Relaxed structures: Zr2Ti2NbN5

One point defect at a time was put into Zr2Ti2NbN5: Nb-on-Zr antisite (site 1 of 2); Nb-on-Zr antisite (site 2 of 2). The perfect cell has 40 atoms. Its lattice was held, and the atoms relaxed.

A neutral Nb-on-Zr antisite (site 1 of 2) in Zr2Ti2NbN5 (R3m), 40-atom cell, relaxed in r2SCAN (doubtful: the cells may differ in a second way, such as a distortion that only some of them made, so their differences needn't come from the stated change):
{"group": "R3m", "cell": {"a": 6.236, "c": 38.327}, "sites": [["N", "3a", 0, 0, 0.0006], ["N", "3a", 0, 0, 0.1934], ["N", "3a", 0, 0, 0.4058], ["N", "3a", 0, 0, 0.5956], ["N", "3a", 0, 0, 0.8012], ["N", "9b", 0.0071, 0.5035, 0.5975], ["N", "9b", 0.0078, 0.5039, 0.1969], ["N", "9b", 0.1672, 0.3345, 0.7386], ["N", "9b", 0.1673, 0.3346, 0.3339], ["N", "9b", 0.1674, 0.3348, 0.1342], ["Nb", "3a", 0, 0, 0.299], ["Nb", "3a", 0, 0, 0.8938], ["Nb", "9b", 0.0256, 0.5128, 0.8974], ["Ti", "3a", 0, 0, 0.1033], ["Ti", "3a", 0, 0, 0.4992], ["Ti", "9b", 0.0028, 0.5014, 0.4989], ["Ti", "9b", 0.1673, 0.3346, 0.4359], ["Zr", "3a", 0, 0, 0.7034], ["Zr", "9b", 0.0006, 0.5003, 0.2987], ["Zr", "9b", 0.1678, 0.3356, 0.0362]]}

A neutral Nb-on-Zr antisite (site 1 of 2) in Zr2Ti2NbN5 (R3m), 40-atom cell, relaxed in PBEsol (doubtful: the cells may differ in a second way, such as a distortion that only some of them made, so their differences needn't come from the stated change):
{"group": "R3m", "cell": {"a": 6.191, "c": 38.067}, "sites": [["N", "3a", 0, 0, 0.1987], ["N", "3a", 0, 0, 0.405], ["N", "3a", 0, 0, 0.5941], ["N", "3a", 0, 0, 0.8059], ["N", "3a", 0, 0, 0.9993], ["N", "9b", 0.0006, 0.5003, 0.5945], ["N", "9b", 0.0009, 0.5005, 0.199], ["N", "9b", 0.1671, 0.3342, 0.3329], ["N", "9b", 0.168, 0.3359, 0.7361], ["N", "9b", 0.1695, 0.3389, 0.1366], ["Nb", "3a", 0, 0, 0.105], ["Nb", "3a", 0, 0, 0.7009], ["Nb", "9b", 0.1762, 0.3524, 0.4363], ["Ti", "3a", 0, 0, 0.5012], ["Ti", "3a", 0, 0, 0.8968], ["Ti", "9b", 0.0013, 0.5006, 0.8973], ["Ti", "9b", 0.1673, 0.3346, 0.8344], ["Zr", "3a", 0, 0, 0.2969], ["Zr", "9b", 0.0016, 0.5008, 0.2971], ["Zr", "9b", 0.1669, 0.3338, 0.0347]]}

A neutral Nb-on-Zr antisite (site 1 of 2) in Zr2Ti2NbN5 (R3m), 40-atom cell, relaxed in r2SCAN+SOC (doubtful: the cells may differ in a second way, such as a distortion that only some of them made, so their differences needn't come from the stated change):
{"group": "R3m", "cell": {"a": 6.236, "c": 38.336}, "sites": [["N", "3a", 0, 0, 0.1988], ["N", "3a", 0, 0, 0.4044], ["N", "3a", 0, 0, 0.5942], ["N", "3a", 0, 0, 0.8066], ["N", "3a", 0, 0, 0.9994], ["N", "9b", 0.0012, 0.5006, 0.5947], ["N", "9b", 0.0013, 0.5006, 0.9994], ["N", "9b", 0.0015, 0.5007, 0.1991], ["N", "9b", 0.1702, 0.3405, 0.7359], ["N", "9b", 0.1706, 0.3412, 0.1364], ["Nb", "3a", 0, 0, 0.1062], ["Nb", "3a", 0, 0, 0.701], ["Nb", "9b", 0.1795, 0.359, 0.4359], ["Ti", "3a", 0, 0, 0.5008], ["Ti", "3a", 0, 0, 0.8967], ["Ti", "9b", 0.0013, 0.5006, 0.8974], ["Ti", "9b", 0.1681, 0.3362, 0.8344], ["Zr", "3a", 0, 0, 0.2966], ["Zr", "9b", 0.0023, 0.5011, 0.2971], ["Zr", "9b", 0.167, 0.334, 0.0346]]}

A neutral Nb-on-Zr antisite (site 2 of 2) in Zr2Ti2NbN5 (R3m), 40-atom cell, relaxed in r2SCAN (doubtful: the cells may differ in a second way, such as a distortion that only some of them made, so their differences needn't come from the stated change):
{"group": "R3m", "cell": {"a": 6.236, "c": 38.327}, "sites": [["N", "3a", 0, 0, 0.001], ["N", "3a", 0, 0, 0.1932], ["N", "3a", 0, 0, 0.4055], ["N", "3a", 0, 0, 0.5953], ["N", "3a", 0, 0, 0.8012], ["N", "9b", 0.0012, 0.5006, 0.001], ["N", "9b", 0.0045, 0.5023, 0.5977], ["N", "9b", 0.0059, 0.5029, 0.1965], ["N", "9b", 0.1667, 0.3334, 0.7387], ["N", "9b", 0.1674, 0.3347, 0.1339], ["Nb", "3a", 0, 0, 0.7026], ["Nb", "3a", 0, 0, 0.8956], ["Nb", "9b", 0.0234, 0.5117, 0.8968], ["Ti", "3a", 0, 0, 0.1042], ["Ti", "3a", 0, 0, 0.4984], ["Ti", "9b", 0.0024, 0.5012, 0.4987], ["Ti", "9b", 0.1699, 0.3399, 0.4353], ["Zr", "3a", 0, 0, 0.2989], ["Zr", "9b", 0.0001, 0.5, 0.7034], ["Zr", "9b", 0.0021, 0.5011, 0.2993]]}

A neutral Nb-on-Zr antisite (site 2 of 2) in Zr2Ti2NbN5 (R3m), 40-atom cell, relaxed in PBEsol (doubtful: the cells may differ in a second way, such as a distortion that only some of them made, so their differences needn't come from the stated change):
{"group": "R3m", "cell": {"a": 6.191, "c": 38.067}, "sites": [["N", "3a", 0, 0, 0.0942], ["N", "3a", 0, 0, 0.3059], ["N", "3a", 0, 0, 0.499], ["N", "3a", 0, 0, 0.6988], ["N", "3a", 0, 0, 0.905], ["N", "9b", 0.0008, 0.5004, 0.6993], ["N", "9b", 0.0008, 0.5004, 0.4988], ["N", "9b", 0.1674, 0.3348, 0.428], ["N", "9b", 0.1681, 0.3362, 0.2361], ["N", "9b", 0.1689, 0.3377, 0.6369], ["Nb", "3a", 0, 0, 0.604], ["Nb", "3a", 0, 0, 0.7971], ["Nb", "9b", 0.1748, 0.3495, 0.9367], ["Ti", "3a", 0, 0, 0.0016], ["Ti", "3a", 0, 0, 0.3963], ["Ti", "9b", 0.0054, 0.5027, 0.3978], ["Ti", "9b", 0.1671, 0.3341, 0.3346], ["Zr", "3a", 0, 0, 0.201], ["Zr", "9b", 0.1667, 0.3333, 0.13], ["Zr", "9b", 0.1675, 0.3349, 0.5342]]}

A neutral Nb-on-Zr antisite (site 2 of 2) in Zr2Ti2NbN5 (R3m), 40-atom cell, relaxed in r2SCAN+SOC (doubtful: the cells may differ in a second way, such as a distortion that only some of them made, so their differences needn't come from the stated change):
{"group": "R3m", "cell": {"a": 6.236, "c": 38.336}, "sites": [["N", "3a", 0, 0, 0.1988], ["N", "3a", 0, 0, 0.4047], ["N", "3a", 0, 0, 0.5945], ["N", "3a", 0, 0, 0.8068], ["N", "3a", 0, 0, 0.999], ["N", "9b", 0.0001, 0.5, 0.5946], ["N", "9b", 0.0014, 0.5007, 0.1994], ["N", "9b", 0.1672, 0.3345, 0.3323], ["N", "9b", 0.1689, 0.3379, 0.7356], ["N", "9b", 0.1696, 0.3392, 0.1368], ["Nb", "3a", 0, 0, 0.1044], ["Nb", "3a", 0, 0, 0.2974], ["Nb", "9b", 0.1783, 0.3567, 0.4366], ["Ti", "3a", 0, 0, 0.5015], ["Ti", "3a", 0, 0, 0.8958], ["Ti", "9b", 0.0065, 0.5033, 0.8981], ["Ti", "9b", 0.1679, 0.3358, 0.8346], ["Zr", "3a", 0, 0, 0.7011], ["Zr", "9b", 0.1667, 0.3334, 0.6299], ["Zr", "9b", 0.1677, 0.3355, 0.0341]]}
